Relaxed structures: KScSn2O6

In KScSn2O6, every Sc atom was replaced by Lu or Bi. Each began in the structure of KScSn2O6, and the atoms and the lattice relaxed within its symmetry.

KBiSn2O6 (Amm2), unstable to distortion according to a learned potential, relaxed in PBE (VASP):
{"group": "Amm2", "cell": {"a": 8.255, "b": 5.812, "c": 5.929}, "sites": [["Bi", "2a", 0, 0, 0.9158], ["K", "2b", 0.5, 0, 0.9979], ["O", "2a", 0, 0, 0.5417], ["O", "2b", 0.5, 0, 0.4992], ["O", "8f", 0.2224, 0.2339, 0.7755], ["Sn", "4c", 0.2551, 0, 0.5006]]}
